Relaxed structures: Zr4N5

The outermost plane of N on both faces of a (100) film of Zr4N5 was replaced by C, O or P. The film has 27 atoms in its cell. They relaxed, at the in-plane lattice that an earlier step gave it.

A (100) film of Zr4N5, about 11 Å thick, relaxed in PBEsol:
27
Lattice="4.4452 0 0 0 7.1898 0 0 0 23.2021" pbc="T T F"
N 2.223 6.578 6.578
Zr 0 6.557 6.692
N 0 1.249 7.286
Zr 2.223 1.572 7.368
N 2.223 3.486 8.154
Zr 2.223 5.491 8.553
N 0 5.862 8.653
N 2.223 0.815 9.272
Zr 0 0.734 9.591
Zr 2.223 2.825 10.192
N 0 2.786 10.328
N 2.223 4.911 10.748
Zr 0 5.066 10.773
N 0 0 11.601
Zr 0 2.124 12.429
N 2.223 2.278 12.454
N 0 4.404 12.874
Zr 2.223 4.365 13.01
Zr 0 6.456 13.611
N 2.223 6.374 13.931
N 0 1.328 14.549
Zr 2.223 1.699 14.649
N 2.223 3.704 15.048
Zr 2.223 5.618 15.834
N 0 5.941 15.916
Zr 0 0.633 16.51
N 2.223 0.612 16.624

A (100) film of Zr4N5, about 11 Å thick, relaxed in r2SCAN:
27
Lattice="4.4452 0 0 0 7.1898 0 0 0 23.2021" pbc="T T F"
N 2.223 6.559 6.516
Zr 0 6.547 6.635
N 0 1.248 7.218
Zr 2.223 1.587 7.315
N 2.223 3.483 8.123
Zr 2.223 5.485 8.511
N 0 5.865 8.62
N 2.223 0.818 9.226
Zr 0 0.723 9.57
Zr 2.223 2.827 10.168
N 0 2.776 10.325
N 2.223 4.904 10.736
Zr 0 5.081 10.774
N 0 0 11.601
Zr 0 2.109 12.428
N 2.223 2.286 12.466
N 0 4.414 12.877
Zr 2.223 4.363 13.034
Zr 0 6.467 13.632
N 2.223 6.372 13.976
N 0 1.325 14.583
Zr 2.223 1.705 14.691
N 2.223 3.707 15.079
Zr 2.223 5.603 15.887
N 0 5.942 15.984
Zr 0 0.642 16.567
N 2.223 0.631 16.686

A (100) film of Zr4N5, about 11 Å thick, with C for the outermost N, relaxed in PBEsol:
27
Lattice="4.4452 0 0 0 7.1898 0 0 0 23.0466" pbc="T T F"
C 2.223 6.514 6.494
Zr 0 6.586 6.523
N 0 1.27 7.188
Zr 2.223 1.589 7.264
N 2.223 3.479 8.099
Zr 2.223 5.514 8.437
N 0 5.879 8.571
N 2.223 0.824 9.184
Zr 0 0.726 9.478
Zr 2.223 2.846 10.07
N 0 2.774 10.277
N 2.223 4.92 10.669
Zr 0 5.085 10.711
N 0 0 11.523
Zr 0 2.105 12.336
N 2.223 2.269 12.377
N 0 4.416 12.77
Zr 2.223 4.344 12.977
Zr 0 6.464 13.568
N 2.223 6.366 13.863
N 0 1.311 14.476
Zr 2.223 1.676 14.609
N 2.223 3.711 14.947
Zr 2.223 5.6 15.782
N 0 5.92 15.859
Zr 0 0.604 16.524
C 2.223 0.676 16.553

A (100) film of Zr4N5, about 11 Å thick, with C for the outermost N, relaxed in r2SCAN:
27
Lattice="4.4452 0 0 0 7.1898 0 0 0 23.0466" pbc="T T F"
C 2.223 6.491 6.427
Zr 0 6.589 6.448
N 0 1.276 7.116
Zr 2.223 1.603 7.204
N 2.223 3.475 8.068
Zr 2.223 5.509 8.374
N 0 5.885 8.538
N 2.223 0.829 9.134
Zr 0 0.715 9.449
Zr 2.223 2.852 10.036
N 0 2.762 10.276
N 2.223 4.917 10.648
Zr 0 5.101 10.718
N 0 0 11.523
Zr 0 2.089 12.328
N 2.223 2.273 12.399
N 0 4.428 12.77
Zr 2.223 4.338 13.011
Zr 0 6.475 13.597
N 2.223 6.361 13.913
N 0 1.305 14.508
Zr 2.223 1.681 14.673
N 2.223 3.715 14.979
Zr 2.223 5.586 15.842
N 0 5.914 15.931
Zr 0 0.6 16.599
C 2.223 0.699 16.619

A (100) film of Zr4N5, about 11 Å thick, with O for the outermost N, relaxed in PBEsol:
27
Lattice="4.4452 0 0 0 7.1898 0 0 0 23.0466" pbc="T T F"
O 2.223 6.479 6.489
Zr 0 6.489 6.66
N 0 1.209 7.096
Zr 2.223 1.644 7.3
N 2.223 3.501 8.035
Zr 2.223 5.506 8.569
N 0 5.833 8.601
N 2.223 0.792 9.144
Zr 0 0.726 9.551
Zr 2.223 2.794 10.148
N 0 2.804 10.231
N 2.223 4.911 10.704
Zr 0 5.028 10.695
N 0 0 11.523
N 2.223 2.279 12.342
Zr 0 2.162 12.352
N 0 4.386 12.815
Zr 2.223 4.396 12.898
Zr 0 6.464 13.496
N 2.223 6.397 13.902
N 0 1.357 14.445
Zr 2.223 1.684 14.477
N 2.223 3.688 15.012
Zr 2.223 5.545 15.746
N 0 5.981 15.95
Zr 0 0.701 16.386
O 2.223 0.711 16.558

A (100) film of Zr4N5, about 11 Å thick, with O for the outermost N, relaxed in r2SCAN:
27
Lattice="4.4452 0 0 0 7.1898 0 0 0 23.0466" pbc="T T F"
O 2.223 6.458 6.443
Zr 0 6.473 6.605
N 0 1.2 7.02
Zr 2.223 1.657 7.245
N 2.223 3.497 8.004
Zr 2.223 5.495 8.532
N 0 5.835 8.57
N 2.223 0.795 9.099
Zr 0 0.717 9.538
Zr 2.223 2.786 10.133
N 0 2.796 10.23
N 2.223 4.902 10.695
Zr 0 5.033 10.686
N 0 0 11.523
Zr 0 2.157 12.361
N 2.223 2.287 12.352
N 0 4.393 12.816
Zr 2.223 4.404 12.913
Zr 0 6.473 13.509
N 2.223 6.395 13.948
N 0 1.354 14.477
Zr 2.223 1.694 14.515
N 2.223 3.693 15.042
Zr 2.223 5.532 15.801
N 0 5.99 16.027
Zr 0 0.717 16.441
O 2.223 0.731 16.604

A (100) film of Zr4N5, about 11 Å thick, with P for the outermost N, relaxed in PBEsol:
27
Lattice="4.4452 0 0 0 7.1898 0 0 0 23.0466" pbc="T T F"
P 2.223 6.231 5.74
Zr 0 6.593 6.574
N 0 1.297 7.211
Zr 2.223 1.717 7.26
N 2.223 3.509 8.113
Zr 2.223 5.487 8.524
N 0 5.876 8.597
N 2.223 0.842 9.131
Zr 0 0.75 9.465
Zr 2.223 2.808 10.145
N 0 2.783 10.251
N 2.223 4.915 10.674
Zr 0 5.088 10.696
N 0 0 11.523
Zr 0 2.102 12.351
N 2.223 2.275 12.373
N 0 4.407 12.796
Zr 2.223 4.381 12.902
Zr 0 6.439 13.582
N 2.223 6.348 13.915
N 0 1.313 14.449
Zr 2.223 1.703 14.523
N 2.223 3.68 14.934
Zr 2.223 5.473 15.787
N 0 5.893 15.836
Zr 0 0.597 16.473
P 2.223 0.959 17.306

A (100) film of Zr4N5, about 11 Å thick, with P for the outermost N, relaxed in r2SCAN:
27
Lattice="4.4452 0 0 0 7.1898 0 0 0 23.0466" pbc="T T F"
P 2.223 6.176 5.672
Zr 0 6.582 6.514
N 0 1.296 7.153
Zr 2.223 1.741 7.206
N 2.223 3.506 8.092
Zr 2.223 5.481 8.484
N 0 5.882 8.569
N 2.223 0.843 9.083
Zr 0 0.747 9.429
Zr 2.223 2.806 10.128
N 0 2.77 10.251
N 2.223 4.907 10.665
Zr 0 5.109 10.695
N 0 0 11.523
Zr 0 2.081 12.351
N 2.223 2.283 12.381
N 0 4.419 12.795
Zr 2.223 4.383 12.919
Zr 0 6.443 13.618
N 2.223 6.347 13.964
N 0 1.308 14.478
Zr 2.223 1.708 14.563
N 2.223 3.684 14.954
Zr 2.223 5.449 15.84
N 0 5.894 15.894
Zr 0 0.608 16.533
P 2.223 1.014 17.375
